TaMnFeSn (F-43m)

The starting structure is a calculated one from the Open Quantum Materials Database.

How was it computed?
Structure relaxed by r2SCAN in our DFT code. Also run on that structure: the hybrid HSE06 (our DFT code) and PBEsol+SOC (VASP). Relaxed separately: PBEsol (our DFT code).

Computing times, on virtual CPUs of a shared AMD EPYC server
Method | k-points | One run
r2SCAN (our DFT code) | 8×8×8 | 21 s on 1 CPU
r2SCAN (VASP) | 8×8×8 | not given
PBEsol (our DFT code) | 8×8×8 | 13 s on 1 CPU
PBEsol+SOC (VASP) | 8×8×8 | not given
MS1 (VASP) | 8×8×8 | not given
r2SCAN+rVV10 (our DFT code) | 8×8×8 | 16 s on 1 CPU
HSE06 (our DFT code) | 5×5×5 | 35 s on 1 CPU
HISS (our DFT code) | 5×5×5 | 39 s on 1 CPU
HSE06 (VASP) | 5×5×5 | not given
PBEsol+DMFT (w2dynamics) | 10×10×10 | not given
One run is the wall time to compute the 4-atom cell from scratch, at fixed geometry with those k-points, plus any analysis of its bands, orbitals and charges, which differs between methods. DMFT's k-points and times are for primitive cells, which can have fewer atoms, and one run covers its bands and all the iterations of its loop.

The properties listed below are for a state with no moment on Fe or Mn. The formation energy's elemental references include antiferromagnetic fcc Mn. A review of the runs doubts the band gap from HSE06 (our DFT code), HISS (our DFT code) and HSE06 (VASP), as the k-points may have missed a band edge, or a crossing of bands.

Where are the atoms?
The crystal is cubic (F-43m). Its primitive cell in extended XYZ format, in Å:
4
Lattice="0 3.0463 3.0463 3.0463 0 3.0463 3.0463 3.0463 0" pbc="T T T"
Mn 4.569 4.569 4.569
Fe 1.523 1.523 1.523
Sn 3.046 3.046 3.046
Ta 0 0 0

What does the calculation predict?
Property | Method and value
Band gap (eV) | r2SCAN gives 0.60, HSE06 gives 1.62, PBEsol gives 0.15, PBEsol+SOC gives 0.09
Formation energy (eV/atom) | r2SCAN gives 0.074, PBEsol gives −0.156
Volume per atom (Å³) | r2SCAN gives 14.13, PBEsol gives 13.95
Bulk modulus (GPa) | PBEsol gives 230
Harmonic-mean hole mass (m_e) | r2SCAN gives 0.52
Shear modulus (GPa) | PBEsol gives 124
Debye temperature from elasticity (K) | PBEsol gives 439
Highest TO phonon at Γ (cm⁻¹) | PBEsol gives 287

In r2SCAN the gap is nearly direct; the valence edge is mainly Mn d and Fe d; the conduction edge is mainly Fe d and Mn d. The hybrid HISS in our DFT code disagrees on the band gap, giving 2.09 eV. Dynamical mean-field theory (PBEsol+DMFT in w2dynamics; U = 6.6 eV and J = 0.82 eV on Fe d; U = 6 eV and J = 0.76 eV on Mn d) describes the paramagnet at 600 K. Such results depend on U and J. The paramagnet is a semimetal, or has a gap too narrow to survive at this temperature. It has no large unscreened d moment.

What is known of its stability?
At 0 K, PBEsol finds no imaginary vibration at the zone centre. In r2SCAN it is unstable against its elements.